Relaxed structures: LaCoC2

The amount of Al in LaCoC2 was varied, by putting it in place of one Co atom in cells of 32 and 16 atoms. In each cell the atoms and the lattice relaxed.

LaCoC2 (P41), relaxed in GAM (VASP):
{"group": "P4_1", "cell": {"a": 3.891, "c": 14.654}, "sites": [["C", "4a", 0.1546, 0.3586, 0.6135], ["C", "4a", 0.3473, 0.6373, 0.289], ["Co", "4a", 0.3517, 0.6346, 0.154], ["La", "4a", 0.1418, 0.1421, 0.9996]]}

LaCoC2 (P41), relaxed in r2SCAN+rVV10 (our DFT code):
{"group": "P4_1", "cell": {"a": 3.851, "c": 14.434}, "sites": [["C", "4a", 0.1514, 0.3544, 0.6143], ["C", "4a", 0.3432, 0.6387, 0.2882], ["Co", "4a", 0.3497, 0.64, 0.1534], ["La", "4a", 0.1451, 0.1468, 0.0001]]}

LaCoC2 (P41), relaxed in HSE06 (our DFT code):
{"group": "P4_1", "cell": {"a": 3.846, "c": 14.416}, "sites": [["C", "4a", 0.1588, 0.3517, 0.6148], ["C", "4a", 0.3395, 0.6359, 0.2886], ["Co", "4a", 0.3469, 0.6446, 0.1531], ["La", "4a", 0.1477, 0.1499, 0.9995]]}

Al substituting for Co in LaCoC2 (P41), 12.5% Al, relaxed in r2SCAN (our DFT code):
32
Lattice="-3.8985 3.8494 0.0111 -3.8965 -3.8474 0.0047 3.8677 0.0114 14.5619" pbc="T T T"
C -5.267 -1.331 0.53
C -1.341 -1.333 0.499
C -4.518 -1.359 1.67
C -4.437 2.484 1.668
Al -2.559 -1.35 2.207
Co -2.531 2.487 2.248
La -0.608 0.547 3.715
La -4.504 0.596 3.729
C -2.672 -1.375 4.242
C -2.572 2.485 4.216
C -2.545 3.265 5.342
C -2.567 -0.568 5.356
Co -2.547 -2.47 5.927
Co -2.537 1.338 5.898
La -4.51 -0.556 7.333
La -0.597 -0.555 7.322
C -2.525 -2.507 7.86
C -2.526 1.325 7.858
C -3.329 1.369 8.959
C 0.568 1.37 8.957
Co -1.382 -2.457 9.51
Co -1.389 1.384 9.521
La -3.335 -0.559 10.931
La 0.564 -0.557 10.923
C -1.343 -2.457 11.466
C -1.355 1.387 11.468
C -1.375 0.577 12.566
C 2.519 0.576 12.553
Co -1.389 -1.353 13.142
Co -1.362 2.508 13.131
La -3.333 0.548 14.531
La 0.556 0.609 14.515

Al substituting for Co in LaCoC2 (P41), 12.5% Al, relaxed in PBEsol (our DFT code):
32
Lattice="-3.861 3.8028 0.0134 -3.8585 -3.8003 0.0036 3.8279 0.0174 14.467" pbc="T T T"
C -5.233 -1.328 0.524
C -1.325 -1.333 0.489
C -4.472 -1.356 1.666
C -4.365 2.441 1.653
Al -2.527 -1.346 2.195
Co -2.502 2.438 2.234
La -0.59 0.524 3.698
La -4.45 0.575 3.71
C -2.628 -1.37 4.213
C -2.53 2.45 4.182
C -2.534 -0.546 5.324
C -2.505 3.244 5.31
Co -2.505 -2.436 5.89
Co -2.497 1.337 5.866
La -4.453 -0.53 7.288
La -0.578 -0.529 7.276
C -2.497 -2.461 7.804
C -2.498 1.328 7.803
C -3.314 1.37 8.905
C 0.544 1.368 8.903
Co -1.377 -2.399 9.446
Co -1.383 1.394 9.458
La -3.317 -0.53 10.864
La 0.545 -0.528 10.857
C -1.344 -2.414 11.383
C -1.355 1.381 11.386
C -1.377 0.559 12.486
C 2.48 0.56 12.472
Co -1.37 2.473 13.047
Co -1.402 -1.338 13.061
La -3.316 0.544 14.437
La 0.535 0.586 14.421

Al substituting for Co in LaCoC2 (P41), 12.5% Al, relaxed in GAM (VASP):
32
Lattice="-3.9218 3.884 0.022 -3.9188 -3.8809 0.0144 3.8523 0.013 14.7203" pbc="T T T"
C -1.342 -1.356 0.518
C -5.299 -1.353 0.557
C -4.555 -1.382 1.691
C -4.476 2.5 1.682
Al -2.586 -1.375 2.258
Co -2.558 2.494 2.264
La -0.624 0.545 3.719
La -4.538 0.593 3.744
C -2.725 -1.4 4.323
C -2.591 2.499 4.284
C -2.591 -0.584 5.413
C -2.576 3.282 5.396
Co -2.561 -2.489 6.006
Co -2.556 1.354 5.976
La -4.544 -0.547 7.419
La -0.608 -0.543 7.4
C -2.553 -2.519 7.967
C -2.56 1.349 7.963
C 0.561 1.396 9.05
C -3.361 1.394 9.061
Co -1.423 -2.459 9.63
Co -1.43 1.417 9.635
La 0.524 -0.552 11.047
La -3.399 -0.552 11.069
C -1.389 -2.474 11.616
C -1.399 1.405 11.615
C -1.419 0.599 12.711
C 2.498 0.596 12.691
Co -1.443 -1.369 13.308
Co -1.417 2.522 13.304
La -3.37 0.562 14.725
La 0.54 0.594 14.701

Al substituting for Co in LaCoC2 (P41), 12.5% Al, relaxed in r2SCAN+rVV10 (our DFT code):
32
Lattice="-3.8867 3.8358 0.0106 -3.8847 -3.8338 0.0041 3.8581 0.0116 14.5348" pbc="T T T"
C -5.254 -1.328 0.528
C -1.337 -1.329 0.497
C -4.502 -1.357 1.667
C -4.42 2.474 1.666
Al -2.55 -1.347 2.202
Co -2.522 2.477 2.244
La -0.606 0.543 3.71
La -4.49 0.593 3.723
C -2.66 -1.372 4.231
C -2.562 2.475 4.206
C -2.558 -0.565 5.347
C -2.535 3.257 5.333
Co -2.537 -2.461 5.915
Co -2.527 1.335 5.886
La -4.495 -0.554 7.319
La -0.592 -0.553 7.309
C -2.514 -2.497 7.844
C -2.515 1.321 7.842
C -3.319 1.366 8.943
C 0.565 1.366 8.942
Co -1.377 -2.445 9.49
Co -1.384 1.381 9.502
La -3.323 -0.555 10.91
La 0.564 -0.553 10.902
C -1.339 -2.446 11.442
C -1.351 1.385 11.445
C -1.371 0.573 12.543
C 2.511 0.572 12.53
Co -1.385 -1.349 13.117
Co -1.359 2.498 13.107
La -3.323 0.547 14.501
La 0.554 0.606 14.486

Al substituting for Co in LaCoC2 (P41), 12.5% Al, relaxed in HSE06 (our DFT code):
32
Lattice="-3.8807 3.8315 0.0069 -3.8805 -3.8312 0.003 3.8619 0.0074 14.5094" pbc="T T T"
C -5.248 -1.317 0.538
C -1.338 -1.315 0.501
C -4.481 -1.345 1.661
C -4.427 2.474 1.668
Al -2.542 -1.354 2.19
Co -2.494 2.488 2.223
La -0.611 0.547 3.689
La -4.482 0.597 3.702
C -2.665 -1.373 4.222
C -2.561 2.459 4.202
C -2.558 -0.592 5.343
C -2.542 3.226 5.324
Co -2.547 -2.473 5.894
Co -2.535 1.321 5.876
La -4.495 -0.57 7.291
La -0.598 -0.567 7.286
C -2.5 -2.511 7.832
C -2.504 1.303 7.831
C -3.289 1.352 8.932
C 0.591 1.353 8.93
Co -1.371 -2.462 9.474
Co -1.374 1.361 9.481
La -3.312 -0.566 10.878
La 0.572 -0.562 10.872
C -1.329 -2.434 11.428
C -1.34 1.392 11.429
C -1.357 0.599 12.526
C 2.517 0.6 12.517
Co -1.364 -1.338 13.097
Co -1.337 2.507 13.085
La 0.557 0.613 14.45
La -3.314 0.538 14.46

Al substituting for Co in LaCoC2 (P41), 25% Al, relaxed in r2SCAN (our DFT code):
16
Lattice="3.9347 -0.0006 -0.0145 -0.0006 3.8403 0.006 -0.0545 0.0232 14.679" pbc="T T T"
C 2.629 2.51 0.405
C 3.313 2.464 1.609
Al 1.339 2.504 2.249
La 3.302 0.571 3.798
C 1.209 2.474 4.3
C 1.342 3.261 5.433
Co 1.34 1.354 5.981
La 3.292 3.288 7.407
C 1.362 1.33 7.928
C 0.557 1.371 9.027
Co 2.519 1.392 9.573
La 0.564 3.282 10.996
C 2.566 1.395 11.525
C 2.547 0.583 12.615
Co 2.576 2.522 13.218
La 0.569 0.609 14.593

Al substituting for Co in LaCoC2 (P41), 25% Al, relaxed in PBEsol (our DFT code):
16
Lattice="3.895 -0.0008 -0.0183 -0.0008 3.7901 0.0048 -0.0686 0.0185 14.6008" pbc="T T T"
C 2.591 2.459 0.394
C 3.288 2.414 1.597
Al 1.328 2.452 2.238
La 3.268 0.547 3.781
C 1.21 2.432 4.278
C 1.329 3.237 5.408
Co 1.332 1.342 5.952
La 3.264 3.26 7.366
C 1.343 1.329 7.88
C 0.526 1.367 8.979
Co 2.481 1.39 9.514
La 0.539 3.258 10.941
C 2.523 1.378 11.447
C 2.501 0.557 12.545
Co 2.522 2.468 13.136
La 0.544 0.576 14.517

Al substituting for Co in LaCoC2 (P41), 25% Al, relaxed in GAM (VASP):
16
Lattice="3.9621 -0.0009 -0.0247 -0.001 3.8641 0.0077 -0.0926 0.0297 14.8192" pbc="T T T"
C 2.631 2.514 0.426
C 3.318 2.485 1.616
Al 1.333 2.5 2.277
La 3.31 0.561 3.753
C 1.238 2.477 4.347
C 1.33 3.273 5.459
Co 1.342 1.364 6.023
La 3.304 3.327 7.456
C 1.352 1.352 8
C 0.554 1.395 9.099
Co 2.505 1.422 9.662
La 0.53 3.315 11.113
C 2.55 1.412 11.643
C 2.532 0.608 12.735
Co 2.548 2.536 13.359
La 0.55 0.607 14.774

Al substituting for Co in LaCoC2 (P41), 25% Al, relaxed in r2SCAN+rVV10 (our DFT code):
16
Lattice="3.9219 -0.0004 -0.0143 -0.0005 3.827 0.0058 -0.0536 0.0224 14.6524" pbc="T T T"
C 2.617 2.499 0.405
C 3.305 2.455 1.607
Al 1.336 2.493 2.244
La 3.291 0.568 3.792
C 1.209 2.464 4.291
C 1.338 3.252 5.425
Co 1.337 1.349 5.971
La 3.283 3.277 7.394
C 1.359 1.326 7.912
C 0.553 1.367 9.012
Co 2.511 1.389 9.555
La 0.563 3.273 10.977
C 2.558 1.391 11.503
C 2.538 0.579 12.594
Co 2.566 2.511 13.192
La 0.566 0.604 14.566

Al substituting for Co in LaCoC2 (P41), 25% Al, relaxed in HSE06 (our DFT code):
16
Lattice="3.9088 -0.0002 -0.0146 -0.0003 3.8269 0.0104 -0.0547 0.0402 14.6432" pbc="T T T"
C 2.611 2.513 0.399
C 3.289 2.467 1.601
Al 1.331 2.501 2.238
La 3.273 0.568 3.788
C 1.206 2.463 4.297
C 1.316 3.234 5.435
Co 1.31 1.35 5.959
La 3.255 3.278 7.398
C 1.352 1.321 7.913
C 0.568 1.368 9.017
Co 2.497 1.387 9.543
La 0.568 3.274 10.979
C 2.555 1.416 11.501
C 2.544 0.624 12.592
Co 2.576 2.541 13.18
La 0.568 0.639 14.557
